Relaxed structures from a DFT study of Fe on Ge's site in GeTe (R3m)

They can include metastable forms and reference structures, such as a clean host or a free molecule. Learned potentials proposed many of the starting structures, and made any amorphous part.

A periodic cell (FeGe24Te25, net moment 4 μB), relaxed in r2SCAN+rVV10:
50
Lattice="0 0 -10.8076 10.4285 6.0209 -3.6025 0 -12.0418 -3.6025" pbc="T T T"
Ge 8.318 -4.863 -14.474
Ge 10.394 -1.196 -14.456
Te 0.042 -9.679 -13.07
Te 2.108 -6.027 -12.96
Te 4.2 -2.404 -12.951
Te 8.362 -2.417 -12.951
Te 6.277 1.217 -12.955
Te 8.426 4.862 -13.048
Te 6.273 -6.018 -12.945
Ge 4.151 -7.265 -10.851
Ge 2.079 -3.622 -10.853
Ge 10.412 -3.618 -10.856
Ge 4.176 -0.024 -10.878
Ge 8.323 -0.006 -10.866
Ge 10.382 3.613 -10.873
Ge 6.238 -3.62 -10.843
Ge 6.24 3.599 -10.842
Te 2.075 -1.153 -9.469
Te 6.266 -1.185 -9.355
Te 2.1 -8.434 -9.332
Te 0.025 -4.812 -9.349
Te 4.192 -4.801 -9.337
Te 8.412 -4.82 -9.295
Te 4.199 2.419 -9.348
Te 8.359 2.42 -9.343
Ge 2.071 -6.024 -7.25
Ge 6.234 -6.049 -7.253
Ge 4.167 -2.448 -7.255
Ge 8.332 -2.42 -7.252
Ge 2.061 1.185 -7.252
Ge 6.219 1.199 -7.252
Ge 10.415 1.188 -7.242
Ge 8.333 4.81 -7.241
Te 0.023 -7.205 -5.742
Te 4.193 -7.22 -5.75
Te 2.093 -3.596 -5.748
Te 6.275 -3.602 -5.745
Te 0.009 0.003 -5.745
Te 4.181 0.008 -5.731
Te 8.371 0.003 -5.737
Te 6.27 3.616 -5.731
Ge 2.071 -8.421 -3.672
Ge 4.157 -4.837 -3.665
Ge 2.07 -1.214 -3.653
Ge 4.156 2.396 -3.662
Ge 8.314 2.395 -3.652
Ge 6.249 -1.222 -3.647
Te 0.031 -2.353 -2.093
Te 2.043 1.18 -2.115
Fe 0.006 -0.002 -0.119

A periodic cell (FeGe24Te25, charge +2, net moment 2 μB), relaxed in r2SCAN+rVV10 with forces of up to 0.12 eV/Å left:
50
Lattice="0 0 -10.8076 10.4285 6.0209 -3.6025 0 -12.0418 -3.6025" pbc="T T T"
Ge 8.324 -4.867 -14.461
Ge 10.39 -1.213 -14.475
Te 0.025 -9.697 -13.061
Te 2.129 -6.029 -12.959
Te 8.386 -2.409 -12.967
Te 6.3 1.225 -12.982
Te 8.436 4.869 -13.031
Te 6.298 -6.019 -12.938
Te 4.218 -2.408 -12.941
Ge 4.152 -7.28 -10.853
Ge 8.307 0.002 -10.859
Ge 10.381 3.616 -10.859
Ge 2.066 -3.623 -10.843
Ge 6.22 -3.61 -10.846
Ge 10.387 -3.631 -10.843
Ge 4.138 -0.037 -10.848
Ge 6.255 3.607 -10.847
Te 2.047 -1.154 -9.464
Te 2.122 -8.44 -9.362
Te 0.038 -4.805 -9.367
Te 4.214 -4.808 -9.37
Te 6.279 -1.165 -9.362
Te 4.207 2.423 -9.354
Te 8.443 -4.822 -9.283
Te 8.371 2.442 -9.334
Ge 4.146 -2.453 -7.263
Ge 2.054 1.176 -7.252
Ge 6.252 -6.051 -7.244
Ge 2.048 -6.014 -7.234
Ge 8.321 -2.434 -7.235
Ge 6.208 1.205 -7.245
Ge 10.409 1.157 -7.236
Ge 8.322 4.803 -7.249
Te 4.21 -7.202 -5.772
Te 2.105 -3.58 -5.757
Te 6.284 -3.594 -5.753
Te 4.188 0.024 -5.757
Te 8.374 0.019 -5.755
Te 2.039 -10.859 -5.731
Te 0.026 -7.183 -5.732
Te 0.03 0.013 -5.738
Te 6.294 3.63 -5.738
Fe 10.385 5.991 -3.762
Ge 4.155 -4.852 -3.65
Ge 4.12 2.376 -3.663
Ge 2.046 -8.45 -3.641
Ge 2.046 -1.223 -3.635
Ge 6.245 -1.241 -3.634
Ge 8.32 2.413 -3.649
Te 0.042 -2.323 -2.075

A periodic cell (FeGe24Te25, charge +2, net moment 4 μB), relaxed in r2SCAN+rVV10:
50
Lattice="0 0 -10.8076 10.4285 6.0209 -3.6025 0 -12.0418 -3.6025" pbc="T T T"
Ge 8.335 -4.843 -14.467
Ge 10.392 -1.196 -14.446
Te 0.04 -9.713 -13.084
Te 8.466 4.884 -13.069
Te 4.212 -2.41 -12.954
Te 6.297 1.238 -12.973
Te 2.111 -6.03 -12.948
Te 6.297 -6.011 -12.928
Te 8.367 -2.408 -12.942
Ge 2.056 -3.628 -10.852
Ge 6.202 -3.617 -10.864
Ge 4.164 -0.023 -10.859
Ge 10.404 3.617 -10.863
Ge 4.141 -7.267 -10.847
Ge 10.383 -3.627 -10.844
Ge 8.31 -0.01 -10.85
Ge 6.243 3.602 -10.825
Te 2.041 -1.135 -9.484
Te 4.196 -4.804 -9.352
Te 4.211 2.425 -9.356
Te 2.102 -8.435 -9.34
Te 0.033 -4.81 -9.346
Te 8.408 -4.817 -9.275
Te 6.264 -1.183 -9.344
Te 8.373 2.436 -9.324
Ge 6.246 -6.015 -7.279
Ge 10.401 1.158 -7.259
Ge 2.07 -6.037 -7.245
Ge 4.164 -2.449 -7.246
Ge 8.317 -2.433 -7.248
Ge 2.041 1.173 -7.241
Ge 6.212 1.189 -7.245
Ge 8.316 4.802 -7.233
Te 4.222 -7.212 -5.769
Te 0.027 -7.196 -5.745
Te 2.104 -3.597 -5.74
Te 6.281 -3.595 -5.742
Te 0.016 0.007 -5.733
Te 4.181 0.009 -5.736
Te 8.37 0.009 -5.749
Te 6.275 3.619 -5.733
Ge 2.066 -8.431 -3.652
Ge 4.148 -4.849 -3.651
Ge 4.154 2.395 -3.674
Ge 8.347 2.387 -3.677
Ge 2.048 -1.237 -3.642
Ge 6.239 -1.216 -3.64
Te 0.03 -2.358 -2.077
Te 2.036 1.176 -2.113
Fe 0.01 0.004 -0.202

A periodic cell (FeGe24Te25, charge +4), relaxed in r2SCAN+rVV10:
50
Lattice="0 0 -10.8076 10.4285 6.0209 -3.6025 0 -12.0418 -3.6025" pbc="T T T"
Te 8.551 -7.055 -16.761
Ge 4.187 -4.931 -14.423
Ge 8.409 -4.856 -14.437
Ge 6.279 -1.246 -14.39
Ge 10.409 -1.185 -14.419
Te 0.024 -9.873 -13.283
Te 2.156 -6.078 -12.95
Te 6.38 -6.039 -12.956
Te 6.317 1.253 -12.987
Te 4.255 -2.449 -12.915
Te 8.424 -2.402 -12.921
Ge 1.984 -3.657 -10.882
Ge 6.071 -3.596 -10.924
Ge 4.08 -0.045 -10.871
Ge 8.237 -0.019 -10.852
Ge 6.248 3.555 -10.865
Ge 4.137 -7.231 -10.819
Ge 10.415 3.652 -10.833
Ge 10.353 -3.604 -10.749
Te 1.875 -1.115 -9.622
Te 2.129 -8.459 -9.355
Te 4.169 -4.79 -9.367
Te 6.214 -1.157 -9.358
Te 4.219 2.395 -9.416
Te 0.031 -4.814 -9.35
Te 10.404 -1.116 -9.317
Te 8.384 2.465 -9.331
Te 8.569 -4.902 -9.107
Ge 4.103 -9.669 -7.258
Ge 6.243 -5.992 -7.27
Ge 8.291 -2.466 -7.28
Ge 1.995 -6.012 -7.225
Ge 4.178 -2.413 -7.22
Ge 10.415 1.117 -7.247
Ge 2.035 1.16 -7.224
Ge 6.269 1.206 -7.223
Ge 8.297 4.783 -7.204
Te 4.208 -7.176 -5.778
Te 2.108 -3.564 -5.772
Te 6.278 -3.562 -5.762
Te 4.196 0.043 -5.757
Te 8.394 0.012 -5.761
Te 2.037 -10.863 -5.718
Te 0.066 0.007 -5.679
Te 6.307 3.642 -5.697
Fe 10.379 5.991 -3.836
Ge 2.127 -8.475 -3.657
Ge 8.321 2.442 -3.692
Ge 2.026 -1.221 -3.623
Te 0.047 -2.238 -1.991

A periodic cell (FeGe24Te25, charge +4, net moment 2 μB), relaxed in r2SCAN+rVV10 with forces of up to 0.11 eV/Å left:
50
Lattice="0 0 -10.8076 10.4285 6.0209 -3.6025 0 -12.0418 -3.6025" pbc="T T T"
Ge 6.261 -8.424 -14.444
Ge 8.35 -4.857 -14.418
Ge 6.258 -1.257 -14.408
Ge 10.381 -1.237 -14.429
Te 0.02 -9.737 -13.165
Te 8.458 4.875 -13.073
Te 2.136 -6.04 -12.965
Te 6.325 1.234 -12.986
Te 6.33 -6.004 -12.919
Te 4.244 -2.431 -12.914
Te 8.386 -2.408 -12.925
Ge 2.028 -3.663 -10.855
Ge 6.147 -3.599 -10.878
Ge 4.154 0.001 -10.88
Ge 4.144 -7.281 -10.836
Ge 10.39 -3.622 -10.788
Ge 8.287 0.002 -10.846
Ge 10.397 3.638 -10.819
Te 2.001 -1.139 -9.578
Te 2.121 -8.451 -9.359
Te 0.04 -4.837 -9.371
Te 4.201 -4.817 -9.378
Te 6.265 -1.157 -9.366
Te 4.217 2.434 -9.398
Te 8.391 2.46 -9.317
Te 8.467 -4.838 -9.226
Fe 10.356 -6.05 -7.438
Ge 6.257 -6.008 -7.275
Ge 8.28 -2.444 -7.253
Ge 8.276 4.77 -7.256
Ge 2.041 -6.002 -7.216
Ge 4.13 -2.438 -7.225
Ge 10.393 1.125 -7.246
Ge 2.04 1.168 -7.221
Ge 6.205 1.202 -7.236
Te 4.232 -7.185 -5.783
Te 6.268 -3.576 -5.766
Te 4.184 0.033 -5.757
Te 8.361 0.022 -5.768
Te 0.021 -7.159 -5.718
Te 2.111 -3.584 -5.732
Te 0.051 0.021 -5.7
Te 6.292 3.628 -5.734
Ge 2.077 -8.448 -3.672
Ge 4.14 2.385 -3.671
Ge 8.352 2.392 -3.678
Ge 4.15 -4.873 -3.641
Ge 2.046 -1.233 -3.599
Te 2.092 1.203 -2.153
Te 0.044 -2.318 -2.043

A periodic cell (FeGe24Te25, charge -2, net moment 2 μB), relaxed in r2SCAN+rVV10:
50
Lattice="0 0 -10.8076 10.4285 6.0209 -3.6025 0 -12.0418 -3.6025" pbc="T T T"
Ge 8.335 -4.865 -14.507
Ge 10.406 -1.221 -14.498
Te 8.406 4.849 -13.066
Te 0.035 -9.675 -13.044
Te 2.09 -5.99 -12.971
Te 6.28 -6.015 -12.955
Te 8.358 -2.429 -12.974
Te 6.25 1.215 -12.957
Te 4.225 -2.424 -12.933
Ge 4.146 -7.253 -10.873
Ge 4.181 -0.044 -10.868
Ge 8.324 0.001 -10.884
Ge 6.242 3.601 -10.864
Ge 10.388 3.625 -10.906
Ge 8.327 -7.23 -10.822
Ge 6.319 -3.688 -10.814
Ge 2.082 -3.594 -10.842
Ge 10.422 -3.61 -10.842
Te 0.019 -4.815 -9.364
Te 4.207 -4.809 -9.351
Te 2.064 -1.153 -9.445
Te 6.288 -1.222 -9.367
Te 4.195 2.419 -9.361
Te 8.361 2.422 -9.356
Te 2.1 -8.436 -9.345
Te 8.495 -4.866 -9.213
Ge 2.07 -6.023 -7.256
Ge 6.239 -6.047 -7.263
Fe 10.407 -6.029 -7.264
Ge 4.149 -2.428 -7.293
Ge 2.057 1.187 -7.272
Ge 6.225 1.189 -7.273
Ge 8.358 -2.422 -7.24
Ge 10.393 1.285 -7.21
Te 2.082 -3.597 -5.768
Te 6.271 -3.601 -5.756
Te 0.018 -7.187 -5.736
Te 4.18 -7.241 -5.745
Te 0.012 0.003 -5.748
Te 4.176 0.008 -5.748
Te 8.368 0.023 -5.742
Te 6.248 3.605 -5.74
Ge 2.055 -8.402 -3.664
Ge 4.162 -4.835 -3.681
Ge 6.251 -1.224 -3.65
Ge 8.312 2.405 -3.661
Ge 2.091 -1.216 -3.639
Ge 4.098 2.366 -3.636
Te 1.996 1.147 -2.068
Te 0.039 -2.287 -2.036

A periodic cell (FeGe24Te25, charge -1, net moment 3 μB), relaxed in r2SCAN+rVV10 with forces of up to 0.15 eV/Å left:
50
Lattice="0 0 -10.8076 10.4285 6.0209 -3.6025 0 -12.0418 -3.6025" pbc="T T T"
Te 8.461 -7.155 -16.667
Ge 8.314 -4.861 -14.494
Ge 10.397 -1.215 -14.485
Te 0.035 -9.66 -13.031
Te 2.107 -6.018 -12.96
Te 6.266 -6.012 -12.952
Te 4.201 -2.4 -12.957
Te 8.356 -2.421 -12.968
Te 6.26 1.208 -12.954
Ge 4.163 -7.261 -10.856
Ge 10.406 -3.624 -10.859
Ge 4.173 -0.042 -10.863
Ge 8.332 -0.002 -10.873
Ge 6.25 3.604 -10.855
Ge 10.384 3.608 -10.892
Ge 8.332 -7.229 -10.849
Ge 2.091 -3.6 -10.845
Ge 6.272 -3.641 -10.828
Te 0.026 -4.809 -9.359
Te 2.089 -1.163 -9.429
Te 6.276 -1.194 -9.355
Te 2.098 -8.434 -9.347
Te 4.199 -4.809 -9.335
Te 8.412 -4.839 -9.295
Te 4.193 2.417 -9.35
Te 8.358 2.415 -9.348
Ge 2.069 -6.024 -7.26
Ge 4.153 -2.436 -7.281
Ge 2.062 1.186 -7.267
Ge 6.224 1.203 -7.256
Ge 6.235 -6.071 -7.229
Ge 8.357 -2.418 -7.238
Ge 10.414 1.223 -7.227
Te 0.024 -7.211 -5.75
Te 2.086 -3.6 -5.763
Te 6.277 -3.603 -5.752
Te 0.003 0 -5.76
Te 4.179 -7.231 -5.74
Te 4.177 0.004 -5.742
Te 8.365 0.019 -5.732
Te 6.275 3.615 -5.728
Fe 0.022 -12.024 -3.659
Ge 2.054 -8.418 -3.658
Ge 4.164 -4.829 -3.673
Ge 2.072 -1.22 -3.662
Ge 6.247 -1.225 -3.661
Ge 4.127 2.38 -3.644
Ge 8.297 2.413 -3.622
Te 0.021 -2.341 -2.099
Te 2.017 1.158 -2.104

A periodic cell (FeGe24Te25, charge +1, net moment 5 μB), relaxed in r2SCAN+rVV10:
50
Lattice="0 0 -10.8076 10.4285 6.0209 -3.6025 0 -12.0418 -3.6025" pbc="T T T"
Ge 8.321 -4.857 -14.461
Ge 10.394 -1.202 -14.448
Te 0.043 -9.717 -13.105
Te 8.46 4.88 -13.071
Te 2.108 -6.037 -12.954
Te 4.208 -2.408 -12.952
Te 6.29 1.227 -12.959
Te 6.279 -6.019 -12.931
Te 8.361 -2.419 -12.941
Ge 2.06 -3.625 -10.857
Ge 6.219 -3.615 -10.859
Ge 4.175 -0.009 -10.88
Ge 8.312 -0.007 -10.854
Ge 10.388 3.612 -10.859
Ge 4.146 -7.26 -10.844
Ge 10.402 -3.611 -10.847
Ge 6.237 3.598 -10.84
Te 2.039 -1.131 -9.501
Te 6.257 -1.184 -9.351
Te 4.204 2.421 -9.355
Te 2.097 -8.438 -9.326
Te 0.03 -4.821 -9.346
Te 4.188 -4.798 -9.348
Te 8.41 -4.817 -9.28
Te 8.359 2.425 -9.328
Ge 6.239 -6.021 -7.263
Ge 8.321 -2.431 -7.253
Ge 10.411 1.167 -7.254
Ge 2.075 -6.026 -7.245
Ge 4.161 -2.446 -7.246
Ge 2.048 1.177 -7.233
Ge 6.221 1.188 -7.243
Ge 8.327 4.808 -7.234
Te 4.207 -7.214 -5.755
Te 0.024 -7.197 -5.741
Te 2.091 -3.596 -5.738
Te 6.27 -3.594 -5.74
Te 0.004 0.001 -5.731
Te 4.174 0.007 -5.722
Te 8.37 0 -5.744
Te 6.27 3.614 -5.725
Ge 2.086 -8.43 -3.676
Ge 4.152 -4.847 -3.655
Ge 4.183 2.411 -3.679
Ge 8.341 2.385 -3.662
Ge 2.071 -1.228 -3.644
Ge 6.249 -1.215 -3.639
Te 0.031 -2.351 -2.078
Te 2.043 1.178 -2.111
Fe 0.018 0.005 -0.199

A periodic cell (FeGe49Te50, net moment 4 μB), relaxed in r2SCAN+rVV10:
100
Lattice="10.4285 -6.0209 -7.205 0 12.0418 -7.205 10.4285 6.0209 7.205" pbc="T T T"
Ge 10.435 3.592 -10.888
Ge 8.345 7.157 -10.879
Ge 12.525 7.153 -10.879
Te 10.431 -1.146 -9.395
Te 8.343 2.479 -9.398
Te 12.516 2.475 -9.4
Te 6.257 6.072 -9.384
Te 10.429 6.085 -9.386
Te 14.603 6.073 -9.385
Te 4.176 9.693 -9.378
Te 8.341 9.673 -9.378
Te 12.519 9.673 -9.379
Te 16.683 9.692 -9.381
Ge 10.436 1.139 -7.27
Ge 8.355 4.761 -7.263
Ge 12.518 4.76 -7.261
Ge 6.274 8.381 -7.252
Ge 14.597 8.38 -7.251
Ge 16.69 11.97 -7.251
Ge 10.435 8.381 -7.239
Ge 4.178 11.968 -7.247
Ge 8.346 11.989 -7.24
Ge 12.527 11.988 -7.239
Te 10.429 -3.627 -5.912
Te 2.024 10.926 -5.853
Te 18.83 10.924 -5.851
Te 8.348 0.035 -5.796
Te 12.511 0.032 -5.795
Te 6.256 3.661 -5.783
Te 10.431 3.659 -5.791
Te 14.609 3.66 -5.78
Te 4.169 7.29 -5.787
Te 8.345 7.274 -5.775
Te 12.515 7.273 -5.773
Te 16.692 7.288 -5.788
Te 6.249 10.89 -5.769
Te 14.612 10.891 -5.769
Te 10.432 10.903 -5.745
Ge 2.091 5.977 -3.66
Ge 10.434 5.966 -3.655
Ge 18.783 5.981 -3.658
Ge 4.184 9.596 -3.666
Ge 16.683 9.595 -3.666
Ge 6.262 13.199 -3.653
Ge 14.607 13.2 -3.654
Ge 6.272 -1.269 -3.648
Ge 14.598 -1.268 -3.648
Ge 10.435 -1.238 -3.629
Ge 4.177 2.349 -3.639
Ge 16.692 2.347 -3.632
Ge 8.34 2.356 -3.643
Ge 12.53 2.357 -3.645
Ge 6.265 5.974 -3.641
Ge 14.61 5.978 -3.641
Ge 8.351 9.582 -3.638
Ge 12.52 9.585 -3.637
Ge 10.434 13.198 -3.628
Te 10.43 1.249 -2.182
Te 6.256 1.258 -2.166
Te 14.601 1.258 -2.166
Te 4.169 4.866 -2.183
Te 8.344 4.862 -2.183
Te 12.517 4.862 -2.186
Te 16.694 4.865 -2.181
Te 6.247 8.479 -2.167
Te 10.429 8.477 -2.172
Te 14.612 8.483 -2.165
Te 8.343 12.099 -2.173
Te 12.515 12.102 -2.172
Te 2.024 1.223 -2.147
Te 18.846 1.223 -2.143
Te 10.427 15.792 -2.113
Ge 2.104 3.569 -0.067
Ge 14.619 3.557 -0.051
Ge 18.77 3.571 -0.067
Ge 6.253 3.559 -0.048
Ge 10.436 3.563 -0.038
Ge 4.178 7.179 -0.046
Ge 8.343 7.173 -0.047
Ge 12.524 7.173 -0.046
Ge 16.692 7.182 -0.048
Ge 6.269 10.778 -0.042
Ge 10.434 10.784 -0.05
Ge 14.604 10.779 -0.044
Ge 8.351 14.414 -0.038
Ge 12.519 14.419 -0.036
Te 4.17 2.462 1.428
Te 8.338 2.468 1.424
Te 12.523 2.467 1.425
Te 16.691 2.464 1.425
Te 6.258 6.08 1.433
Te 10.428 6.076 1.429
Te 14.603 6.077 1.434
Te 8.353 9.676 1.433
Te 12.507 9.678 1.432
Te 10.43 13.301 1.432
Ge 10.438 8.369 3.532
Ge 8.351 4.771 3.561
Ge 12.516 4.768 3.562
Fe 10.424 6.014 7.13

A periodic cell (FeGe49Te50, charge -1, net moment 3 μB), relaxed in r2SCAN+rVV10:
100
Lattice="10.4285 -6.0209 -7.205 0 12.0418 -7.205 10.4285 6.0209 7.205" pbc="T T T"
Fe 10.423 6.041 -14.312
Ge 10.431 3.594 -10.884
Ge 8.351 7.13 -10.882
Ge 12.513 7.133 -10.887
Te 10.428 -1.154 -9.378
Te 8.345 2.474 -9.391
Te 12.511 2.473 -9.391
Te 6.254 6.07 -9.377
Te 10.427 6.073 -9.377
Te 14.601 6.07 -9.38
Te 4.163 9.692 -9.373
Te 8.339 9.661 -9.387
Te 12.512 9.662 -9.389
Te 16.689 9.69 -9.372
Ge 10.432 1.143 -7.257
Ge 8.338 4.761 -7.254
Ge 12.524 4.763 -7.253
Ge 2.093 8.422 -7.208
Ge 6.268 8.378 -7.238
Ge 10.432 8.383 -7.226
Ge 14.595 8.379 -7.239
Ge 4.168 11.957 -7.224
Ge 8.348 11.982 -7.243
Ge 12.52 11.984 -7.241
Ge 16.692 11.96 -7.224
Te 10.427 -3.59 -5.832
Te 12.513 0.049 -5.78
Te 8.342 0.05 -5.781
Te 6.242 3.656 -5.769
Te 10.427 3.663 -5.785
Te 14.607 3.656 -5.769
Te 4.168 7.284 -5.775
Te 8.339 7.269 -5.76
Te 12.514 7.272 -5.759
Te 16.685 7.285 -5.777
Te 2.043 10.92 -5.823
Te 6.26 10.883 -5.757
Te 10.43 10.89 -5.752
Te 14.592 10.884 -5.758
Te 18.804 10.924 -5.82
Ge 10.429 -1.257 -3.653
Ge 4.174 9.598 -3.668
Ge 16.692 9.6 -3.668
Ge 6.263 -1.271 -3.638
Ge 14.601 -1.271 -3.638
Ge 4.127 2.322 -3.605
Ge 16.735 2.322 -3.606
Ge 8.329 2.351 -3.632
Ge 12.536 2.353 -3.633
Ge 2.084 5.97 -3.64
Ge 6.24 5.97 -3.624
Ge 10.431 5.971 -3.636
Ge 14.623 5.969 -3.627
Ge 18.782 5.972 -3.639
Ge 8.349 9.6 -3.622
Ge 12.518 9.602 -3.62
Ge 6.263 13.198 -3.642
Ge 10.43 13.236 -3.6
Ge 14.6 13.197 -3.642
Te 6.243 1.253 -2.157
Te 10.428 1.259 -2.175
Te 14.609 1.253 -2.156
Te 4.154 4.858 -2.161
Te 8.333 4.867 -2.169
Te 12.519 4.868 -2.172
Te 16.696 4.857 -2.162
Te 6.243 8.483 -2.155
Te 10.427 8.478 -2.155
Te 14.612 8.479 -2.155
Te 8.337 12.105 -2.152
Te 12.514 12.108 -2.151
Te 1.984 1.202 -2.106
Te 18.87 1.201 -2.102
Te 10.427 15.765 -2.126
Ge 10.433 3.548 -0.048
Ge 2.076 3.572 -0.023
Ge 6.248 3.554 -0.042
Ge 14.614 3.554 -0.041
Ge 18.787 3.572 -0.025
Ge 4.182 7.18 -0.045
Ge 8.344 7.175 -0.04
Ge 12.517 7.172 -0.039
Ge 16.682 7.182 -0.046
Ge 6.261 10.777 -0.042
Ge 10.43 10.785 -0.033
Ge 14.602 10.777 -0.045
Ge 8.344 14.444 -0.003
Te 4.168 2.459 1.438
Te 8.336 2.46 1.425
Te 12.515 2.459 1.427
Te 16.686 2.458 1.44
Te 6.26 6.079 1.441
Te 10.423 6.074 1.431
Te 14.595 6.08 1.443
Te 8.341 9.68 1.444
Te 12.511 9.678 1.444
Te 10.427 13.305 1.447
Ge 10.431 8.353 3.539
Ge 8.362 4.772 3.565
Ge 12.502 4.775 3.563

A periodic cell (FeGe49Te50, charge +1, net moment 5 μB), relaxed in r2SCAN+rVV10:
100
Lattice="10.4285 -6.0209 -7.205 0 12.0418 -7.205 10.4285 6.0209 7.205" pbc="T T T"
Ge 10.436 3.603 -10.876
Ge 8.347 7.165 -10.87
Ge 12.526 7.164 -10.868
Te 10.434 -1.149 -9.403
Te 8.354 2.475 -9.4
Te 12.511 2.475 -9.403
Te 6.261 6.073 -9.386
Te 10.431 6.088 -9.376
Te 14.602 6.078 -9.384
Te 4.18 9.692 -9.385
Te 8.342 9.671 -9.379
Te 12.526 9.67 -9.381
Te 16.686 9.688 -9.386
Ge 10.439 1.136 -7.274
Ge 8.357 4.759 -7.263
Ge 12.517 4.758 -7.26
Ge 6.271 8.386 -7.26
Ge 14.606 8.385 -7.259
Ge 4.187 11.992 -7.251
Ge 16.68 11.996 -7.256
Ge 10.44 8.374 -7.242
Ge 8.35 12 -7.231
Ge 12.523 12 -7.235
Te 10.428 -3.662 -5.945
Te 1.973 10.952 -5.904
Te 18.885 10.952 -5.903
Te 8.352 0.024 -5.798
Te 12.515 0.023 -5.799
Te 10.43 3.648 -5.795
Te 6.252 3.652 -5.781
Te 14.619 3.651 -5.777
Te 4.164 7.291 -5.791
Te 8.346 7.271 -5.782
Te 12.524 7.27 -5.78
Te 16.703 7.288 -5.793
Te 6.246 10.897 -5.77
Te 14.615 10.897 -5.771
Te 10.433 10.904 -5.742
Ge 6.275 -1.264 -3.652
Ge 14.602 -1.265 -3.654
Ge 4.207 2.366 -3.652
Ge 16.668 2.365 -3.65
Ge 2.093 5.979 -3.667
Ge 10.436 5.961 -3.651
Ge 18.783 5.979 -3.665
Ge 4.187 9.599 -3.67
Ge 16.69 9.598 -3.671
Ge 6.265 13.199 -3.652
Ge 14.61 13.201 -3.655
Ge 10.438 -1.243 -3.629
Ge 8.342 2.36 -3.636
Ge 12.527 2.359 -3.639
Ge 6.265 5.98 -3.646
Ge 14.613 5.982 -3.645
Ge 8.353 9.573 -3.642
Ge 12.523 9.572 -3.641
Ge 10.437 13.165 -3.647
Te 10.429 1.237 -2.191
Te 6.257 1.254 -2.165
Te 14.605 1.254 -2.168
Te 4.167 4.867 -2.189
Te 8.341 4.859 -2.183
Te 12.524 4.857 -2.185
Te 16.695 4.865 -2.189
Te 6.243 8.478 -2.174
Te 10.431 8.468 -2.175
Te 14.625 8.482 -2.173
Te 8.349 12.09 -2.181
Te 12.519 12.091 -2.182
Te 2.037 1.215 -2.139
Te 18.836 1.214 -2.131
Te 10.43 15.796 -2.111
Ge 2.112 3.568 -0.073
Ge 18.762 3.571 -0.078
Ge 8.364 14.414 -0.054
Ge 12.509 14.417 -0.054
Ge 6.262 3.559 -0.04
Ge 10.437 3.567 -0.036
Ge 14.612 3.558 -0.042
Ge 4.184 7.173 -0.041
Ge 8.353 7.169 -0.041
Ge 12.521 7.171 -0.042
Ge 16.694 7.175 -0.042
Ge 6.275 10.786 -0.04
Ge 10.437 10.788 -0.05
Ge 14.602 10.785 -0.038
Te 4.17 2.461 1.429
Te 8.343 2.473 1.434
Te 12.521 2.469 1.43
Te 16.695 2.463 1.425
Te 6.264 6.073 1.435
Te 10.434 6.067 1.428
Te 14.603 6.073 1.435
Te 8.36 9.67 1.435
Te 12.503 9.671 1.435
Te 10.432 13.302 1.422
Ge 8.346 4.767 3.564
Ge 12.53 4.764 3.562
Ge 10.438 8.373 3.556
Fe 10.428 6.039 6.994

A periodic cell (FeGe49Te50, net moment 4 μB), relaxed in r2SCAN+rVV10:
100
Lattice="10.4285 -6.0209 -7.205 0 12.0418 -7.205 10.4285 6.0209 7.205" pbc="T T T"
Ge 10.431 3.628 -10.873
Ge 8.363 7.22 -10.874
Ge 12.501 7.222 -10.876
Te 10.433 -1.198 -9.391
Te 8.354 2.415 -9.393
Te 12.512 2.419 -9.392
Te 6.266 6.023 -9.396
Te 10.435 6.022 -9.392
Te 14.596 6.02 -9.395
Te 4.175 9.637 -9.394
Te 8.353 9.635 -9.391
Te 12.512 9.631 -9.39
Te 16.688 9.639 -9.392
Ge 10.433 1.198 -7.253
Ge 6.257 8.434 -7.252
Ge 14.607 8.435 -7.252
Ge 8.34 4.815 -7.247
Ge 12.525 4.815 -7.246
Ge 10.434 8.436 -7.24
Te 10.431 -3.702 -5.882
Te 2.033 10.873 -5.872
Te 18.838 10.874 -5.873
Te 8.352 -0.014 -5.786
Te 12.517 -0.014 -5.787
Te 6.252 3.607 -5.773
Te 10.432 3.607 -5.789
Te 14.613 3.608 -5.772
Te 4.17 7.232 -5.786
Te 8.343 7.227 -5.786
Te 12.524 7.224 -5.786
Te 16.695 7.23 -5.785
Te 6.254 10.842 -5.787
Te 14.612 10.843 -5.787
Te 10.431 10.858 -5.766
Ge 10.436 -1.192 -3.654
Ge 4.169 9.637 -3.664
Ge 16.693 9.638 -3.663
Ge 6.266 -1.209 -3.648
Ge 14.597 -1.212 -3.646
Ge 4.163 2.402 -3.622
Ge 8.34 2.413 -3.639
Ge 12.526 2.413 -3.637
Ge 16.705 2.406 -3.623
Ge 2.086 6.031 -3.644
Ge 6.256 6.023 -3.639
Ge 10.433 6.021 -3.647
Ge 14.607 6.022 -3.639
Ge 18.779 6.03 -3.643
Ge 8.344 9.633 -3.638
Ge 12.52 9.633 -3.639
Ge 6.251 13.249 -3.645
Ge 14.612 13.249 -3.645
Ge 10.433 13.257 -3.623
Te 6.258 1.203 -2.181
Te 10.433 1.197 -2.178
Te 14.614 1.203 -2.179
Te 4.17 4.812 -2.178
Te 8.346 4.817 -2.181
Te 12.522 4.815 -2.181
Te 16.694 4.816 -2.179
Te 6.25 8.433 -2.182
Te 10.434 8.431 -2.181
Te 14.615 8.431 -2.179
Te 8.349 12.046 -2.18
Te 12.517 12.046 -2.179
Te 2.027 1.17 -2.139
Te 18.836 1.167 -2.138
Te 10.434 15.751 -2.119
Ge 4.176 -0.011 -0.041
Ge 8.346 0.015 -0.034
Ge 12.516 0.012 -0.036
Ge 16.692 -0.013 -0.038
Ge 2.083 3.614 -0.043
Ge 6.255 3.609 -0.038
Ge 10.433 3.615 -0.038
Ge 14.609 3.611 -0.037
Ge 18.78 3.614 -0.045
Ge 4.178 7.224 -0.039
Ge 8.344 7.235 -0.042
Ge 12.52 7.232 -0.042
Ge 16.686 7.222 -0.036
Ge 6.263 10.836 -0.041
Ge 10.434 10.849 -0.041
Ge 14.602 10.837 -0.04
Ge 8.336 14.459 -0.04
Ge 12.529 14.459 -0.041
Te 4.174 2.405 1.418
Te 8.351 2.42 1.426
Te 12.515 2.418 1.425
Te 16.693 2.404 1.419
Te 6.267 6.02 1.423
Te 10.433 6.022 1.413
Te 14.597 6.021 1.422
Te 8.349 9.637 1.421
Te 12.517 9.632 1.423
Te 10.433 13.247 1.417
Ge 8.35 4.823 3.559
Ge 12.515 4.825 3.558
Ge 10.43 8.425 3.556
Fe 10.436 5.993 7.105
